Orthorhombic PbHg4Se5 from first principles

PbHg4Se5 was modelled from PbCd4Se5 (Imm2; itself made from PbCd4Te5 by substitution) by replacing Cd by Hg.

How was it computed?
We optimised the atoms and lattice with plane-wave LDA in VASP, keeping the symmetry. We then ran the hybrid HSE06@PBE (GPAW) and r2SCAN+rVV10 (VASP) on the result. For comparison we relaxed it with the machine-learned potential MACE-MPA-0.

Computing times, on virtual CPUs of a shared server
Method | k-points | One run
LDA (VASP) | 6×6×6 | not given
r2SCAN+rVV10 (VASP) | 6×6×6 | not given
HSE06@PBE (GPAW) | 3×3×3 | 23 min on 6 CPUs
MACE-MPA-0 | n/a | under 1 s on 1 CPU
One run is the wall time to compute the 10-atom cell from scratch, at fixed geometry with those k-points, plus any analysis of its bands, orbitals and charges, which differs between methods.

The HSE06@PBE k-mesh misses a band edge, which was reached by a step of 0.12 eV along the LDA bands. Spin-orbit coupling is left out of the properties listed below, though the crystal holds Hg and Pb. In LDA, the conduction edge lies off the points of symmetry and was only roughly located, which at times puts the electron mass 10% or more off. In LDA, the valence edge lies off the points of symmetry and was only roughly located, which at times puts the hole mass 10% or more off.

Where are the atoms?
Orthorhombic, Imm2 (No. 44), with a = 4.345 Å, b = 22.448 Å, c = 6.119 Å
Se 4d (0, 0.1108, 0.743), 4d (0, 0.3007, 0.739), 2b (1/2, 0, 0.300)
Hg 4d (0, 0.3941, 0.001), 4d (0, 0.2065, 0.994)
Pb 2a (0, 0, 0.997)

Hg has 4 Se at 2.63 to 2.68 Å; Pb has 4 Se at 2.86 to 2.93 Å.

What does the calculation predict?
Band gap (eV): LDA gives 0.47, HSE06@PBE gives 1.05, r2SCAN+rVV10 gives 0.77
Formation energy (eV/atom): LDA gives −0.182, MACE-MPA-0 gives −0.238
Volume per atom (Å³): LDA gives 29.84, MACE-MPA-0 gives 32.94
Harmonic-mean electron mass (m_e): LDA gives 0.293
Harmonic-mean hole mass (m_e): LDA gives 1.88

In LDA the gap is indirect; the valence edge is mainly Se p; the conduction edge is mainly Se p and Hg s.

What is known of its stability?
At 0 K, MACE-MPA-0 finds almost no stiffness against one strain.